Relaxed structures: MgZnO2

Hydrostatic pressure was applied to MgZnO2. The atoms and the lattice relaxed at each pressure.

MgZnO2 (P4/nmm), relaxed in WC (GPAW):
{"group": "P4/nmm", "origin": 2, "cell": {"a": 3.005, "c": 8.478}, "sites": [["Mg", "2c", 0.25, 0.25, 0.8737], ["O", "2c", 0.25, 0.25, 0.1229], ["O", "2c", 0.25, 0.25, 0.626], ["Zn", "2c", 0.25, 0.25, 0.3751]]}

MgZnO2 (P4/nmm), relaxed in LDA (SIESTA):
{"group": "P4/nmm", "origin": 2, "cell": {"a": 2.973, "c": 8.377}, "sites": [["Mg", "2c", 0.25, 0.25, 0.8731], ["O", "2c", 0.25, 0.25, 0.1235], ["O", "2c", 0.25, 0.25, 0.6254], ["Zn", "2c", 0.25, 0.25, 0.3755]]}

MgZnO2 (P4/nmm), at 2 GPa, relaxed in r2SCAN (VASP):
{"group": "P4/nmm", "origin": 2, "cell": {"a": 2.988, "c": 8.446}, "sites": [["Mg", "2c", 0.25, 0.25, 0.8749], ["O", "2c", 0.25, 0.25, 0.1219], ["O", "2c", 0.25, 0.25, 0.6277], ["Zn", "2c", 0.25, 0.25, 0.3746]]}

MgZnO2 (P4/nmm), at 2 GPa, relaxed in PBEsol (Quantum ESPRESSO):
{"group": "P4/nmm", "origin": 2, "cell": {"a": 2.99, "c": 8.444}, "sites": [["Mg", "2c", 0.25, 0.25, 0.874], ["O", "2c", 0.25, 0.25, 0.1225], ["O", "2c", 0.25, 0.25, 0.6266], ["Zn", "2c", 0.25, 0.25, 0.3748]]}

MgZnO2 (P4/nmm), at 2 GPa, relaxed in WC (GPAW):
{"group": "P4/nmm", "origin": 2, "cell": {"a": 2.993, "c": 8.447}, "sites": [["Mg", "2c", 0.25, 0.25, 0.8738], ["O", "2c", 0.25, 0.25, 0.1228], ["O", "2c", 0.25, 0.25, 0.6261], ["Zn", "2c", 0.25, 0.25, 0.3751]]}

MgZnO2 (P4/nmm), at 2 GPa, relaxed in rMS-RPBEl (VASP):
{"group": "P4/nmm", "origin": 2, "cell": {"a": 3.026, "c": 8.558}, "sites": [["Mg", "2c", 0.25, 0.25, 0.874], ["O", "2c", 0.25, 0.25, 0.1222], ["O", "2c", 0.25, 0.25, 0.6271], ["Zn", "2c", 0.25, 0.25, 0.3746]]}

MgZnO2 (P4/nmm), at 2 GPa, relaxed in LDA (SIESTA):
{"group": "P4/nmm", "origin": 2, "cell": {"a": 2.962, "c": 8.349}, "sites": [["Mg", "2c", 0.25, 0.25, 0.8733], ["O", "2c", 0.25, 0.25, 0.1234], ["O", "2c", 0.25, 0.25, 0.6256], ["Zn", "2c", 0.25, 0.25, 0.3753]]}

MgZnO2 (P4/nmm), at 4 GPa, relaxed in r2SCAN (VASP):
{"group": "P4/nmm", "origin": 2, "cell": {"a": 2.977, "c": 8.419}, "sites": [["Mg", "2c", 0.25, 0.25, 0.8749], ["O", "2c", 0.25, 0.25, 0.1218], ["O", "2c", 0.25, 0.25, 0.6278], ["Zn", "2c", 0.25, 0.25, 0.3745]]}

MgZnO2 (P4/nmm), at 4 GPa, relaxed in PBEsol (Quantum ESPRESSO):
{"group": "P4/nmm", "origin": 2, "cell": {"a": 2.979, "c": 8.414}, "sites": [["Mg", "2c", 0.25, 0.25, 0.8741], ["O", "2c", 0.25, 0.25, 0.1224], ["O", "2c", 0.25, 0.25, 0.6267], ["Zn", "2c", 0.25, 0.25, 0.3748]]}

MgZnO2 (P4/nmm), at 4 GPa, relaxed in WC (GPAW):
{"group": "P4/nmm", "origin": 2, "cell": {"a": 2.982, "c": 8.418}, "sites": [["Mg", "2c", 0.25, 0.25, 0.8739], ["O", "2c", 0.25, 0.25, 0.1227], ["O", "2c", 0.25, 0.25, 0.6262], ["Zn", "2c", 0.25, 0.25, 0.3749]]}

MgZnO2 (P4/nmm), at 4 GPa, relaxed in rMS-RPBEl (VASP):
{"group": "P4/nmm", "origin": 2, "cell": {"a": 3.013, "c": 8.521}, "sites": [["Mg", "2c", 0.25, 0.25, 0.8741], ["O", "2c", 0.25, 0.25, 0.1223], ["O", "2c", 0.25, 0.25, 0.6271], ["Zn", "2c", 0.25, 0.25, 0.3755]]}

MgZnO2 (P4/nmm), at 4 GPa, relaxed in LDA (SIESTA):
{"group": "P4/nmm", "origin": 2, "cell": {"a": 2.951, "c": 8.324}, "sites": [["Mg", "2c", 0.25, 0.25, 0.8734], ["O", "2c", 0.25, 0.25, 0.1232], ["O", "2c", 0.25, 0.25, 0.6257], ["Zn", "2c", 0.25, 0.25, 0.3752]]}

MgZnO2 (P4/nmm), at 8 GPa, relaxed in r2SCAN (VASP):
{"group": "P4/nmm", "origin": 2, "cell": {"a": 2.957, "c": 8.368}, "sites": [["Mg", "2c", 0.25, 0.25, 0.875], ["O", "2c", 0.25, 0.25, 0.1216], ["O", "2c", 0.25, 0.25, 0.6279], ["Zn", "2c", 0.25, 0.25, 0.3742]]}

MgZnO2 (P4/nmm), at 8 GPa, relaxed in PBEsol (Quantum ESPRESSO):
{"group": "P4/nmm", "origin": 2, "cell": {"a": 2.959, "c": 8.36}, "sites": [["Mg", "2c", 0.25, 0.25, 0.8742], ["O", "2c", 0.25, 0.25, 0.1222], ["O", "2c", 0.25, 0.25, 0.6269], ["Zn", "2c", 0.25, 0.25, 0.3746]]}

MgZnO2 (P4/nmm), at 8 GPa, relaxed in WC (GPAW):
{"group": "P4/nmm", "origin": 2, "cell": {"a": 2.962, "c": 8.363}, "sites": [["Mg", "2c", 0.25, 0.25, 0.874], ["O", "2c", 0.25, 0.25, 0.1225], ["O", "2c", 0.25, 0.25, 0.6265], ["Zn", "2c", 0.25, 0.25, 0.3747]]}

MgZnO2 (P4/nmm), at 8 GPa, relaxed in rMS-RPBEl (VASP):
{"group": "P4/nmm", "origin": 2, "cell": {"a": 2.99, "c": 8.455}, "sites": [["Mg", "2c", 0.25, 0.25, 0.8742], ["O", "2c", 0.25, 0.25, 0.122], ["O", "2c", 0.25, 0.25, 0.6273], ["Zn", "2c", 0.25, 0.25, 0.3748]]}

MgZnO2 (P4/nmm), at 8 GPa, relaxed in LDA (SIESTA):
{"group": "P4/nmm", "origin": 2, "cell": {"a": 2.932, "c": 8.274}, "sites": [["Mg", "2c", 0.25, 0.25, 0.8736], ["O", "2c", 0.25, 0.25, 0.1229], ["O", "2c", 0.25, 0.25, 0.6259], ["Zn", "2c", 0.25, 0.25, 0.3749]]}
